Relaxed structures: Ga3Al5As6Sb2

In Ga3Al5As6Sb2, one Sb atom in 6 (next to 3 Al and 1 Ga) was replaced by Si, Sn or Te. All runs used one cell of 48 atoms, in which the atoms and the lattice relaxed.

Ga3Al5As6Sb2 (Cm), relaxed in r2SCAN:
{"group": "Cm", "cell": {"a": 7.101, "b": 4.1, "c": 26.923, "beta": 95.03}, "sites": [["Al", "2a", 0.0028, 0, 0.0082], ["Al", "2a", 0.1237, 0, 0.371], ["Al", "2a", 0.1292, 0.5, 0.8875], ["Al", "2a", 0.2499, 0, 0.7499], ["Al", "2a", 0.25, 0.5, 0.2501], ["As", "2a", 0.0279, 0.5, 0.5837], ["As", "2a", 0.0333, 0, 0.0998], ["As", "2a", 0.1542, 0, 0.4627], ["As", "2a", 0.1598, 0.5, 0.9792], ["As", "2a", 0.2807, 0.5, 0.3419], ["As", "2a", 0.407, 0, 0.2212], ["Ga", "2a", 0.371, 0.5, 0.613], ["Ga", "2a", 0.3765, 0, 0.1294], ["Ga", "2a", 0.4974, 0, 0.4921], ["Sb", "2a", 0.283, 0, 0.8488], ["Sb", "2a", 0.4038, 0.5, 0.7115]]}

Ga3Al5As6Sb2 (Cm), relaxed in PBEsol:
{"group": "Cm", "cell": {"a": 7.088, "b": 4.093, "c": 26.912, "beta": 95.01}, "sites": [["Al", "2a", 0.003, 0, 0.0088], ["Al", "2a", 0.1237, 0, 0.371], ["Al", "2a", 0.1294, 0.5, 0.8882], ["Al", "2a", 0.25, 0, 0.75], ["Al", "2a", 0.25, 0.5, 0.2501], ["As", "2a", 0.0277, 0.5, 0.5834], ["As", "2a", 0.0334, 0, 0.1003], ["As", "2a", 0.1543, 0, 0.4627], ["As", "2a", 0.1599, 0.5, 0.9797], ["As", "2a", 0.2807, 0.5, 0.342], ["As", "2a", 0.407, 0, 0.2211], ["Ga", "2a", 0.3707, 0.5, 0.6121], ["Ga", "2a", 0.3765, 0, 0.1295], ["Ga", "2a", 0.4973, 0, 0.4918], ["Sb", "2a", 0.2829, 0, 0.8486], ["Sb", "2a", 0.4036, 0.5, 0.7108]]}

Si substituting for Sb (next to 3 Al and 1 Ga) in Ga3Al5As6Sb2 (Cm), 1 in 6, relaxed in r2SCAN:
48
Lattice="-6.1067 -3.5257 0.0004 6.1075 -3.527 -0.0002 2.0343 1.1745 26.8537" pbc="T T T"
As 0 -4.699 0.565
As -2.039 -1.177 0.566
As 2.038 -1.177 0.565
Al 0 -4.702 3.015
Al -2.035 -1.175 3.015
Al 2.035 -1.176 3.015
Sb -4.076 -2.353 4.138
Sb 4.075 -2.354 4.138
Sb 0 -2.347 4.138
Al -4.219 -2.436 6.83
Al 4.22 -2.436 6.83
Al 0.001 -2.18 6.83
Sb -2.037 -3.526 7.758
Sb 2.035 -3.528 7.758
Si -0.002 -0.001 7.812
Ga 0 0 10.229
Ga -2.035 -3.526 10.405
Ga 2.036 -3.527 10.405
As 0 -4.725 11.156
As -2.016 -1.164 11.157
As 2.015 -1.164 11.156
Ga 0 -4.71 13.604
Ga -2.028 -1.171 13.604
Ga 2.029 -1.172 13.604
As 0 -2.356 14.41
As -4.067 -2.348 14.41
As 4.067 -2.349 14.41
Al -4.071 -2.35 16.862
Al 0 -2.352 16.862
Al 4.07 -2.351 16.862
As -2.036 -3.527 17.662
As 2.035 -3.527 17.662
As -0.001 0 17.658
Al -2.036 -3.527 20.118
Al 2.035 -3.527 20.118
Al -0.001 -0.001 20.116
As 0 -4.703 20.909
As -2.037 -1.176 20.909
As 2.034 -1.176 20.909
Ga 0 -4.703 23.361
Ga -2.037 -1.176 23.361
Ga 2.034 -1.176 23.361
As -4.072 -2.351 24.174
As -0.001 -2.352 24.17
As 4.07 -2.352 24.169
Al -4.073 -2.351 26.627
Al -0.001 -2.352 26.621
Al 4.07 -2.352 26.62

Si substituting for Sb (next to 3 Al and 1 Ga) in Ga3Al5As6Sb2 (Cm), 1 in 6, relaxed in PBEsol:
48
Lattice="-6.0944 -3.5186 0.0008 6.0953 -3.5201 -0.0004 2.0289 1.1714 26.8197" pbc="T T T"
As 0 -4.69 0.564
As -2.035 -1.175 0.564
As 2.034 -1.175 0.564
Al 0 -4.695 3.013
Al -2.03 -1.172 3.014
Al 2.029 -1.172 3.013
Sb -4.066 -2.347 4.143
Sb 0 -2.345 4.142
Sb 4.065 -2.348 4.142
Al -4.217 -2.435 6.824
Al 4.217 -2.434 6.824
Al 0.001 -2.17 6.824
Sb -2.033 -3.519 7.748
Sb 2.031 -3.521 7.748
Si -0.002 -0.001 7.82
Ga 0 0 10.228
Ga -2.032 -3.519 10.387
Ga 2.032 -3.52 10.387
As 0 -4.716 11.14
As -2.013 -1.162 11.14
As 2.011 -1.163 11.14
Ga 0 -4.7 13.585
Ga -2.026 -1.17 13.585
Ga 2.025 -1.17 13.584
As -0.001 -2.351 14.386
As -4.06 -2.344 14.386
As 4.059 -2.345 14.385
Al -4.063 -2.346 16.838
Al -0.001 -2.348 16.837
Al 4.061 -2.347 16.837
As -2.033 -3.52 17.636
As 2.031 -3.52 17.636
As -0.002 -0.001 17.633
Al -2.033 -3.52 20.092
Al 2.03 -3.521 20.091
Al -0.002 -0.001 20.089
As -0.002 -4.694 20.884
As -2.034 -1.174 20.884
As 2.029 -1.174 20.883
Ga -0.001 -4.694 23.333
Ga -2.034 -1.174 23.333
Ga 2.029 -1.174 23.333
As -4.065 -2.347 24.141
As -0.002 -2.348 24.136
As 4.061 -2.348 24.136
Al -4.066 -2.347 26.594
Al -0.003 -2.348 26.586
Al 4.061 -2.348 26.586

Sn substituting for Sb (next to 3 Al and 1 Ga) in Ga3Al5As6Sb2 (Cm), 1 in 6, spin-polarized, relaxed in r2SCAN:
48
Lattice="-6.1308 -3.5396 0.0013 6.133 -3.5434 -0.0006 2.0392 1.1773 26.9508" pbc="T T T"
As 0.001 -4.724 0.538
As -2.042 -1.179 0.539
As 2.042 -1.18 0.537
Al 0.002 -4.729 2.994
Al -2.035 -1.175 2.996
Al 2.039 -1.178 2.993
Sb -4.08 -2.356 4.053
Sb 0 -2.371 4.055
Sb 4.079 -2.357 4.055
Al -4.109 -2.373 6.7
Al 4.11 -2.372 6.703
Al 0.003 -2.338 6.704
Sb -2.048 -3.54 7.799
Sb 2.043 -3.547 7.798
Sn -0.005 -0.003 7.832
Ga -0.002 -0.001 10.426
Ga -2.045 -3.542 10.477
Ga 2.043 -3.544 10.476
As -0.001 -4.728 11.258
As -2.042 -1.179 11.258
As 2.038 -1.181 11.257
Ga -0.001 -4.716 13.71
Ga -2.052 -1.184 13.71
Ga 2.049 -1.186 13.71
As -4.094 -2.364 14.506
As -0.002 -2.358 14.506
As 4.09 -2.366 14.505
Al -4.091 -2.362 16.962
Al -0.002 -2.361 16.962
Al 4.088 -2.365 16.961
As -2.046 -3.542 17.748
As 2.042 -3.544 17.747
As -0.003 -0.002 17.752
Al -2.046 -3.543 20.21
Al 2.042 -3.544 20.21
Al -0.003 -0.002 20.213
As -0.003 -4.724 20.993
As -2.047 -1.182 20.992
As 2.041 -1.184 20.992
Ga -2.047 -1.182 23.45
Ga 2.041 -1.184 23.449
Ga -0.003 -4.723 23.45
As -4.092 -2.362 24.248
As -0.003 -2.363 24.251
As 4.085 -2.365 24.251
Al -4.092 -2.362 26.703
Al -0.003 -2.363 26.708
Al 4.085 -2.365 26.707

Sn substituting for Sb (next to 3 Al and 1 Ga) in Ga3Al5As6Sb2 (Cm), 1 in 6, spin-polarized, relaxed in PBEsol:
48
Lattice="-6.1172 -3.5317 0.0019 6.1199 -3.5364 -0.001 2.0324 1.1734 26.9172" pbc="T T T"
As 0.001 -4.715 0.533
As -2.037 -1.176 0.535
As 2.037 -1.178 0.532
Al 0.002 -4.721 2.987
Al -2.029 -1.171 2.989
Al 2.032 -1.174 2.986
Sb 0 -2.369 4.061
Sb 4.068 -2.352 4.061
Sb -4.069 -2.349 4.06
Al -4.105 -2.37 6.706
Al 4.103 -2.369 6.708
Al 0.003 -2.33 6.709
Sb -2.043 -3.533 7.798
Sb 2.039 -3.54 7.797
Sn -0.005 -0.003 7.833
Ga -0.002 -0.001 10.419
Ga -2.041 -3.534 10.463
Ga 2.038 -3.537 10.462
As -0.001 -4.719 11.243
As -2.038 -1.176 11.244
As 2.033 -1.178 11.242
Ga -0.001 -4.705 13.692
Ga -2.049 -1.183 13.692
Ga 2.044 -1.185 13.691
As -4.087 -2.359 14.483
As -0.002 -2.352 14.483
As 4.081 -2.362 14.482
Al -4.084 -2.358 16.938
Al -0.003 -2.356 16.938
Al 4.078 -2.361 16.937
As -2.043 -3.536 17.722
As 2.036 -3.538 17.721
As -0.004 -0.002 17.727
Al -2.044 -3.536 20.182
Al 2.036 -3.538 20.182
Al -0.005 -0.003 20.186
As -0.004 -4.715 20.966
As -2.045 -1.181 20.966
As 2.035 -1.183 20.965
Ga -0.005 -4.714 23.42
Ga -2.044 -1.18 23.42
Ga 2.035 -1.183 23.419
As -4.085 -2.358 24.212
As -0.005 -2.359 24.217
As 4.074 -2.361 24.216
Al -4.085 -2.358 26.665
Al -0.006 -2.359 26.672
Al 4.074 -2.361 26.671

Te substituting for Sb (next to 3 Al and 1 Ga) in Ga3Al5As6Sb2 (Cm), 1 in 6, relaxed in r2SCAN:
48
Lattice="-6.1734 -3.5642 0.0053 6.172 -3.5618 -0.0027 2.0405 1.1781 26.831" pbc="T T T"
As 0.005 -4.746 0.528
As -2.052 -1.184 0.526
As 2.064 -1.185 0.525
Al 0.003 -4.744 2.971
Al -2.055 -1.187 2.969
Al 2.065 -1.188 2.968
Sb -4.114 -2.375 4.012
Sb 0.004 -2.366 4.018
Sb 4.125 -2.375 4.015
Al -4.081 -2.356 6.646
Al 4.075 -2.354 6.649
Al -0.003 -2.42 6.652
Te 0.001 0.001 7.726
Sb -2.063 -3.563 7.767
Sb 2.055 -3.567 7.765
Ga -2.073 -3.572 10.463
Ga 2.043 -3.571 10.461
Ga -0.02 -0.011 10.599
As -0.012 -4.737 11.199
As -2.098 -1.211 11.204
As 2.064 -1.204 11.196
Ga -0.016 -4.754 13.689
Ga -2.081 -1.202 13.692
Ga 2.047 -1.199 13.686
As -4.14 -2.39 14.432
As -0.015 -2.375 14.425
As 4.107 -2.388 14.423
Al -4.135 -2.387 16.899
Al -0.016 -2.381 16.894
Al 4.103 -2.385 16.891
As -2.073 -3.572 17.665
As 2.042 -3.571 17.662
As -0.016 -0.009 17.673
Al -2.071 -3.571 20.135
Al 2.043 -3.57 20.132
Al -0.014 -0.008 20.14
As -0.014 -4.757 20.899
As -2.072 -1.196 20.898
As 2.046 -1.195 20.896
Ga -0.013 -4.757 23.365
Ga -2.071 -1.196 23.364
Ga 2.046 -1.195 23.362
As -4.127 -2.383 24.126
As -0.012 -2.381 24.123
As 4.104 -2.382 24.12
Al -4.127 -2.383 26.571
Al -0.012 -2.382 26.568
Al 4.103 -2.382 26.565

Te substituting for Sb (next to 3 Al and 1 Ga) in Ga3Al5As6Sb2 (Cm), 1 in 6, relaxed in PBEsol:
48
Lattice="-6.1627 -3.558 0.0059 6.1598 -3.5531 -0.003 2.0349 1.1748 26.7863" pbc="T T T"
As 0.002 -4.737 0.523
As -2.051 -1.184 0.522
As 2.058 -1.183 0.52
Al 0 -4.732 2.966
Al -2.056 -1.187 2.964
Al 2.061 -1.187 2.963
Sb -4.111 -2.373 4.012
Sb 0.002 -2.36 4.015
Sb 4.118 -2.371 4.012
Al -4.078 -2.355 6.64
Al -0.006 -2.415 6.643
Al 4.065 -2.351 6.64
Te -0.002 -0.001 7.733
Sb -2.061 -3.557 7.766
Sb 2.048 -3.559 7.763
Ga -2.067 -3.564 10.447
Ga 2.04 -3.561 10.444
Ga -0.016 -0.009 10.572
As -0.009 -4.726 11.182
As -2.089 -1.206 11.184
As 2.062 -1.198 11.179
Ga -0.016 -4.743 13.667
Ga -2.076 -1.198 13.668
Ga 2.044 -1.195 13.664
As -4.131 -2.385 14.404
As -0.014 -2.369 14.398
As 4.101 -2.381 14.395
Al -4.128 -2.383 16.871
Al -0.017 -2.376 16.866
Al 4.094 -2.38 16.863
As -2.07 -3.565 17.633
As 2.038 -3.563 17.63
As -0.016 -0.009 17.641
Al -2.071 -3.566 20.102
Al 2.037 -3.563 20.099
Al -0.016 -0.009 20.107
As -0.017 -4.748 20.864
As -2.07 -1.195 20.863
As 2.039 -1.193 20.861
Ga -0.018 -4.749 23.326
Ga -2.071 -1.196 23.325
Ga 2.038 -1.194 23.323
As -4.124 -2.381 24.082
As -0.016 -2.377 24.078
As 4.093 -2.378 24.075
Al -4.125 -2.381 26.528
Al -0.017 -2.379 26.523
Al 4.091 -2.378 26.52
